Relaxed structures: Cr2Pd6Ni

Films of Cr2Pd6Ni were cut with (001) or (010) faces. Each has the bulk's composition, and bare surfaces. Indices refer to the conventional cell of the ordered crystal (Fmmm). On the tetragonal axes of the simpler crystal in which Cr and Ni aren't told apart, (001) is of the type {110} and (010) is of the type {001}. The in-plane lattice was held at the bulk's, and all atoms relaxed.

Cr2Pd6Ni (Fmmm), spin-polarized, not the ground state, relaxed in r2SCAN (doubtful):
{"group": "Fmmm", "cell": {"a": 3.896, "b": 11.228, "c": 11.73}, "sites": [["Cr", "8i", 0, 0, 0.3419], ["Ni", "4a", 0, 0, 0], ["Pd", "8h", 0, 0.1606, 0.5], ["Pd", "16m", 0, 0.158, 0.1672]]}

The (001) surface of Cr2Pd6Ni (Fmmm), 11.6 Å film, spin-polarized, not the ground state, relaxed in PBEsol:
18
Lattice="3.8504 0 0 -1.9252 5.5261 0 0 0 22.6728" pbc="T T F"
Pd 1.925 1.711 6.524
Pd 0 3.815 6.524
Cr 0 0 6.667
Pd 0 1.792 8.447
Pd 1.925 3.734 8.447
Ni 1.925 0 8.476
Cr 0 0 10.241
Pd 1.925 1.719 10.394
Pd 0 3.807 10.394
Pd 0 1.719 12.278
Pd 1.925 3.807 12.278
Cr 1.925 0 12.432
Ni 0 0 14.197
Pd 1.925 1.792 14.226
Pd 0 3.734 14.226
Cr 1.925 0 16.006
Pd 0 1.711 16.149
Pd 1.925 3.815 16.149

The (001) surface of Cr2Pd6Ni (Fmmm), 11.6 Å film, spin-polarized, not the ground state, relaxed in r2SCAN (doubtful):
18
Lattice="3.8954 0 0 -1.9477 5.6148 0 0 0 22.6728" pbc="T T F"
Cr 0 0 6.492
Pd 1.948 1.779 6.475
Pd 0 3.836 6.475
Ni 1.948 0 8.405
Pd 0 1.798 8.4
Pd 1.948 3.817 8.4
Cr 0 0 10.257
Pd 1.948 1.771 10.364
Pd 0 3.843 10.364
Pd 0 1.771 12.309
Pd 1.948 3.843 12.309
Cr 1.948 0 12.416
Ni 0 0 14.268
Pd 1.948 1.798 14.273
Pd 0 3.817 14.273
Cr 1.948 0 16.181
Pd 0 1.779 16.198
Pd 1.948 3.836 16.198

The (010) surface of Cr2Pd6Ni (Fmmm), 11.1 Å film, spin-polarized, not the ground state, relaxed in PBEsol:
18
Lattice="6.0962 -0.0001 0 -1.2159 3.6534 0 0 0 22.0775" pbc="T T F"
Pd 0 0 6.517
Pd 3.644 1.213 6.605
Pd 1.236 2.44 6.605
Cr 1.707 0.568 8.264
Ni -0.608 1.827 8.278
Cr 3.174 3.085 8.264
Pd 3.641 1.212 9.997
Pd 1.239 2.441 9.997
Pd 0 0 10.056
Pd -0.608 1.827 12.022
Pd 1.847 0.615 12.081
Pd 3.033 3.039 12.081
Ni 0 0 13.8
Cr 3.782 1.259 13.813
Cr 1.099 2.395 13.813
Pd 1.844 0.614 15.473
Pd 3.036 3.04 15.473
Pd -0.608 1.827 15.561

The (010) surface of Cr2Pd6Ni (Fmmm), 11.1 Å film, spin-polarized, not the ground state, relaxed in r2SCAN (doubtful):
18
Lattice="6.1806 0.0043 0 -1.2302 3.6961 0 0 0 22.0775" pbc="T T F"
Pd 0 0 6.449
Pd 3.705 1.233 6.499
Pd 1.246 2.467 6.499
Cr 1.759 0.585 8.228
Ni -0.615 1.848 8.224
Cr 3.192 3.115 8.228
Pd 0 0 10.038
Pd 3.703 1.233 10.007
Pd 1.247 2.468 10.007
Pd -0.615 1.848 12.04
Pd 1.862 0.62 12.071
Pd 3.088 3.081 12.071
Cr 3.807 1.267 13.849
Cr 1.143 2.433 13.849
Ni 0 0 13.854
Pd 1.861 0.619 15.578
Pd -0.615 1.848 15.628
Pd 3.09 3.081 15.578
